YRhAuCd (Pmmm)

This crystal was modelled from YRhAuAg (Pmmm) by replacing Ag by Cd.

The DFT code relaxed the cell in r2SCAN, with the DFT code's soft PAW datasets, plane waves to 500 eV, Gaussian smearing of 0.1 eV. A copy was also relaxed with the hybrid HSE06.

Computing times, on virtual CPUs of a shared AMD EPYC server
Method | k-points | One run
r2SCAN | 10×10×9 | 76 s on 1 CPU
r2SCAN+SOC | 10×10×9 | 84 s on 2 CPUs
HSE06 | 8×8×7 | 53 s on 4 CPUs
One run is the wall time to compute the 4-atom cell from scratch, at fixed geometry with those k-points, plus any analysis of its bands, orbitals and charges, which differs between methods.

A machine-learned potential finds that this structure, once disturbed, distorts and gains at least 9 meV per atom. The plasma energy is the unscreened one, from the bands' slopes on the Fermi surface, which was sampled on a fine grid of its own, and not on the k-mesh. It is not the plasmon's energy, which is shifted by transitions between bands. Among metals that have been measured, Drude fits to optical data mostly come within 10% of such values for simple and noble metals. They are up to about 40% lower for transition metals and their compounds, and lower still for strongly correlated ones. The mean over directions is a root mean square. Spin-orbit coupling can matter with Au: in tests on metals with 5d elements, it lowered the plasma energy by 5% typically and 17% at most. The product ρλ of resistivity and mean free path follows from the Fermi surface alone, which was sampled on a fine grid of its own, and not on the k-mesh. It assumes one mean free path λ for all electrons, and gives neither ρ nor λ by itself. The smaller it is, the less resistivity a thin film's or wire's surfaces add. As a guide to real films it is rough: among metals that have been measured, fits to resistivity against thickness match it for some, and are larger for most, at times tenfold. The mean over directions is a harmonic one. Spin-orbit coupling can matter with Au: in tests on W and Pt, it raised ρλ by 10 to 25%. HSE06 tends to make a metal's bands too wide and its moments too large, so a GGA is often nearer to measurement.

The crystal is orthorhombic (Pmmm). Its primitive cell in JSON:
{"lattice_angstrom": [[3.6458, 0.0, 0.0], [0.0, 4.44, 0.0], [0.0, 0.0, 4.7725]], "species": ["Y", "Rh", "Cd", "Au"], "fractional": [[0.0, 0.0, 0.0], [0.5, 0.5, 0.0], [0.0, 0.5, 0.5], [0.5, 0.0, 0.5]]}

Method | Formation energy (eV/atom) | Volume per atom (Å³) | Drude plasma energy (mean over directions), in eV | Resistivity times mean free path, ρλ (mean over directions), in 10⁻¹⁶ Ω m²
r2SCAN | −0.570 | 19.31 | 5.66 | 10.6
HSE06 | −0.614 | 19.39 | n/a | n/a

It has no band gap in r2SCAN. It has none in HSE06 either.

At 0 K, PBEsol in a DFT program finds no imaginary vibration at the zone centre, though the machine-learned potential MACE-MPA-0 finds it unstable, with imaginary vibration in a supercell of 32 atoms (down to 34i cm⁻¹).